Computed properties of Cu2HgPbSe4 (I-42m)

Cu2HgPbSe4 was modelled from Cu2HgSnSe4 (I-42m) by replacing Sn by Pb.

r2SCAN: meta-GGA DFT, gave the structure
HSE06: hybrid DFT, relaxed for itself
PBEsol: plane-wave DFT, relaxed for itself
PET-OMat-S: machine-learned potential, relaxed for itself

Computing times, on virtual CPUs of a shared AMD EPYC server
Method | k-points | One run
r2SCAN | 10×10×10 | 3.1 min on 2 CPUs
PBEsol | 10×10×10 | 3.3 min on 1 CPU
r2SCAN+SOC | 10×10×10 | 2.3 min on 6 CPUs
HSE06 | 10×10×10 | 2.6 min on 16 CPUs
HISS | 10×10×10 | 3.1 min on 16 CPUs
PET-OMat-S | n/a | under 1 s on 1 CPU
One run is the wall time to compute the 8-atom cell from scratch, at fixed geometry with those k-points, plus any analysis of its bands, orbitals and charges, which differs between methods.

HSE06 tends to make a metal's bands too wide and its moments too large, so a GGA is often nearer to measurement. The density of states is a broadened average over interpolated bands, and can be 20% or more from the value at the Fermi level itself.

The crystal is tetragonal (I-42m). Its primitive cell in fractional coordinates:
a, b, c = 7.198, 7.198, 7.198 Å; α, β, γ = 131.58°, 131.58°, 70.89°
Cu 0.25 0.75 0.5
Cu 0.75 0.25 0.5
Se 0.0989 0.6072 0
Se 0.3928 0.3928 0.4917
Se 0.6072 0.0989 0
Se 0.9011 0.9011 0.5083
Pb 0.5 0.5 0
Hg 0 0 0

Property | Method and value
Formation energy (eV/atom) | r2SCAN gives −0.274, HSE06 gives −0.299, PBEsol gives −0.185, PET-OMat-S gives −0.208
Volume per atom (Å³) | r2SCAN gives 25.55, HSE06 gives 25.60, PBEsol gives 24.93, PET-OMat-S gives 26.31
Bulk modulus (GPa) | PET-OMat-S gives 50
Density of states at E_F (states/eV per atom) | r2SCAN gives 0.26, HSE06 gives 0.04, PBEsol gives 0.30
Highest phonon at Γ (cm⁻¹) | r2SCAN gives 189, PBEsol gives 197, PET-OMat-S gives 180

It has no band gap in r2SCAN, and the states at the Fermi level are mainly Se p and Cu d. It has none in HSE06 either.

At 0 K, r2SCAN finds no imaginary vibration at the zone centre.